Relaxed structures: Zn8SSe7

In Zn8SSe7, one Se atom in 21 (site 3 of 7) was replaced by P or Cl. All runs used one cell of 48 atoms, in which the atoms and the lattice relaxed.

P substituting for Se (site 3 of 7) in Zn8SSe7 (P3m1), 1 in 21, relaxed in r2SCAN:
{"group": "P31m", "cell": {"a": 6.859, "c": 26.166}, "sites": [["P", "1a", 0, 0, 0.3427], ["S", "1a", 0, 0, 0.844], ["S", "2b", "1/3", "2/3", 0.844], ["Se", "1a", 0, 0, 0.0911], ["Se", "1a", 0, 0, 0.5956], ["Se", "2b", "1/3", "2/3", 0.0912], ["Se", "2b", "1/3", "2/3", 0.3439], ["Se", "2b", "1/3", "2/3", 0.5955], ["Se", "3c", 0, 0.6665, 0.4689], ["Se", "3c", 0, 0.6666, 0.7218], ["Se", "3c", 0, 0.6667, 0.9649], ["Se", "3c", 0, 0.6685, 0.2174], ["Zn", "1a", 0, 0, 0.2549], ["Zn", "1a", 0, 0, 0.5019], ["Zn", "1a", 0, 0, 0.7546], ["Zn", "1a", 0, 0, 0.9974], ["Zn", "2b", "1/3", "2/3", 0.2501], ["Zn", "2b", "1/3", "2/3", 0.5016], ["Zn", "2b", "1/3", "2/3", 0.7547], ["Zn", "2b", "1/3", "2/3", 0.9974], ["Zn", "3c", 0, 0.6665, 0.6281], ["Zn", "3c", 0, 0.6667, 0.8708], ["Zn", "3c", 0, 0.6667, 0.124], ["Zn", "3c", 0, 0.6847, 0.3745]]}

P substituting for Se (site 3 of 7) in Zn8SSe7 (P3m1), 1 in 21, relaxed in PBEsol:
{"group": "P31m", "cell": {"a": 6.817, "c": 26.02}, "sites": [["P", "1a", 0, 0, 0.3427], ["S", "1a", 0, 0, 0.8441], ["S", "2b", "1/3", "2/3", 0.8441], ["Se", "1a", 0, 0, 0.0911], ["Se", "1a", 0, 0, 0.5956], ["Se", "2b", "1/3", "2/3", 0.0911], ["Se", "2b", "1/3", "2/3", 0.3439], ["Se", "2b", "1/3", "2/3", 0.5954], ["Se", "3c", 0, 0.6665, 0.4688], ["Se", "3c", 0, 0.6666, 0.7218], ["Se", "3c", 0, 0.6667, 0.9648], ["Se", "3c", 0, 0.6687, 0.2174], ["Zn", "1a", 0, 0, 0.2548], ["Zn", "1a", 0, 0, 0.5018], ["Zn", "1a", 0, 0, 0.7548], ["Zn", "1a", 0, 0, 0.9974], ["Zn", "2b", "1/3", "2/3", 0.2502], ["Zn", "2b", "1/3", "2/3", 0.5016], ["Zn", "2b", "1/3", "2/3", 0.7548], ["Zn", "2b", "1/3", "2/3", 0.9974], ["Zn", "3c", 0, 0.6666, 0.6281], ["Zn", "3c", 0, 0.6666, 0.124], ["Zn", "3c", 0, 0.6667, 0.8707], ["Zn", "3c", 0, 0.6844, 0.3745]]}

P substituting for Se (site 3 of 7) in Zn8SSe7 (P3m1), 1 in 21, relaxed in HSE06:
{"group": "P31m", "cell": {"a": 6.906, "c": 26.313}, "sites": [["P", "1a", 0, 0, 0.3424], ["S", "1a", 0, 0, 0.844], ["S", "2b", "1/3", "2/3", 0.844], ["Se", "1a", 0, 0, 0.0911], ["Se", "1a", 0, 0, 0.5959], ["Se", "2b", "1/3", "2/3", 0.0911], ["Se", "2b", "1/3", "2/3", 0.3438], ["Se", "2b", "1/3", "2/3", 0.5957], ["Se", "3c", 0, 0.6666, 0.722], ["Se", "3c", 0, 0.6666, 0.4692], ["Se", "3c", 0, "2/3", 0.9649], ["Se", "3c", 0, 0.6682, 0.2173], ["Zn", "1a", 0, 0, 0.2542], ["Zn", "1a", 0, 0, 0.502], ["Zn", "1a", 0, 0, 0.7546], ["Zn", "1a", 0, 0, 0.9973], ["Zn", "2b", "1/3", "2/3", 0.2496], ["Zn", "2b", "1/3", "2/3", 0.5018], ["Zn", "2b", "1/3", "2/3", 0.7546], ["Zn", "2b", "1/3", "2/3", 0.9973], ["Zn", "3c", 0, 0.6665, 0.6281], ["Zn", "3c", 0, 0.6667, 0.8708], ["Zn", "3c", 0, 0.6667, 0.1237], ["Zn", "3c", 0, 0.684, 0.375]]}

Cl substituting for Se (site 3 of 7) in Zn8SSe7 (P3m1), 1 in 21, relaxed in r2SCAN:
{"group": "P31m", "cell": {"a": 6.907, "c": 26.256}, "sites": [["Cl", "1a", 0, 0, 0.3415], ["S", "1a", 0, 0, 0.8444], ["S", "2b", "1/3", "2/3", 0.8444], ["Se", "1a", 0, 0, 0.0905], ["Se", "1a", 0, 0, 0.5972], ["Se", "2b", "1/3", "2/3", 0.0903], ["Se", "2b", "1/3", "2/3", 0.3426], ["Se", "2b", "1/3", "2/3", 0.5971], ["Se", "3c", 0, 0.6648, 0.2165], ["Se", "3c", 0, 0.6667, 0.7229], ["Se", "3c", 0, 0.6667, 0.9646], ["Se", "3c", 0, 0.6682, 0.4707], ["Zn", "1a", 0, 0, 0.2428], ["Zn", "1a", 0, 0, 0.5042], ["Zn", "1a", 0, 0, 0.7553], ["Zn", "1a", 0, 0, 0.9961], ["Zn", "2b", "1/3", "2/3", 0.2485], ["Zn", "2b", "1/3", "2/3", 0.5037], ["Zn", "2b", "1/3", "2/3", 0.7553], ["Zn", "2b", "1/3", "2/3", 0.9961], ["Zn", "3c", 0, 0.6538, 0.378], ["Zn", "3c", 0, 0.6663, 0.6295], ["Zn", "3c", 0, 0.6664, 0.1216], ["Zn", "3c", 0, 0.6667, 0.8703]]}

Cl substituting for Se (site 3 of 7) in Zn8SSe7 (P3m1), 1 in 21, relaxed in PBEsol:
{"group": "P31m", "cell": {"a": 6.865, "c": 26.092}, "sites": [["Cl", "1a", 0, 0, 0.3417], ["S", "1a", 0, 0, 0.8445], ["S", "2b", "1/3", "2/3", 0.8445], ["Se", "1a", 0, 0, 0.0904], ["Se", "1a", 0, 0, 0.5973], ["Se", "2b", "1/3", "2/3", 0.0903], ["Se", "2b", "1/3", "2/3", 0.3426], ["Se", "2b", "1/3", "2/3", 0.5969], ["Se", "3c", 0, 0.6647, 0.2165], ["Se", "3c", 0, 0.6666, 0.7229], ["Se", "3c", 0, 0.6667, 0.9645], ["Se", "3c", 0, 0.6684, 0.4707], ["Zn", "1a", 0, 0, 0.2434], ["Zn", "1a", 0, 0, 0.5043], ["Zn", "1a", 0, 0, 0.7553], ["Zn", "1a", 0, 0, 0.9961], ["Zn", "2b", "1/3", "2/3", 0.2486], ["Zn", "2b", "1/3", "2/3", 0.5035], ["Zn", "2b", "1/3", "2/3", 0.7554], ["Zn", "2b", "1/3", "2/3", 0.9961], ["Zn", "3c", 0, 0.6554, 0.3778], ["Zn", "3c", 0, 0.6661, 0.6294], ["Zn", "3c", 0, 0.6665, 0.1217], ["Zn", "3c", 0, 0.6667, 0.8702]]}

Cl substituting for Se (site 3 of 7) in Zn8SSe7 (P3m1), 1 in 21, relaxed in HSE06:
{"group": "P31m", "cell": {"a": 6.955, "c": 26.412}, "sites": [["Cl", "1a", 0, 0, 0.3417], ["S", "1a", 0, 0, 0.8444], ["S", "2b", "1/3", "2/3", 0.8444], ["Se", "1a", 0, 0, 0.0904], ["Se", "1a", 0, 0, 0.5974], ["Se", "2b", "1/3", "2/3", 0.0901], ["Se", "2b", "1/3", "2/3", 0.3425], ["Se", "2b", "1/3", "2/3", 0.5974], ["Se", "3c", 0, 0.6647, 0.2163], ["Se", "3c", 0, 0.6667, 0.723], ["Se", "3c", 0, 0.6667, 0.9646], ["Se", "3c", 0, 0.6678, 0.471], ["Zn", "1a", 0, 0, 0.2422], ["Zn", "1a", 0, 0, 0.5042], ["Zn", "1a", 0, 0, 0.7553], ["Zn", "1a", 0, 0, 0.9959], ["Zn", "2b", "1/3", "2/3", 0.2483], ["Zn", "2b", "1/3", "2/3", 0.504], ["Zn", "2b", "1/3", "2/3", 0.7552], ["Zn", "2b", "1/3", "2/3", 0.9958], ["Zn", "3c", 0, 0.6522, 0.3782], ["Zn", "3c", 0, 0.6663, 0.1213], ["Zn", "3c", 0, 0.6665, 0.6296], ["Zn", "3c", 0, 0.6667, 0.8703]]}
